Relaxed structures: Hf2V

In Hf2V at 1 GPa, every V atom was replaced by Zr, Mo or Ta. Each began in the structure of Hf2V, and the atoms and the lattice relaxed at 1 GPa within its symmetry.

Hf2Mo (P-3m1), at 1 GPa, relaxed in PBE (GPAW):
{"group": "P-3m1", "cell": {"a": 3.156, "c": 14.135}, "sites": [["Hf", "2d", "1/3", "2/3", 0.4099], ["Hf", "2d", "1/3", "2/3", 0.7729], ["Mo", "2d", "1/3", "2/3", 0.0648]]}

Hf2Ta (P-3m1), at 1 GPa, relaxed in PBE (GPAW):
{"group": "P-3m1", "cell": {"a": 3.096, "c": 15.167}, "sites": [["Hf", "2d", "1/3", "2/3", 0.4141], ["Hf", "2d", "1/3", "2/3", 0.7573], ["Ta", "2d", "1/3", "2/3", 0.0797]]}
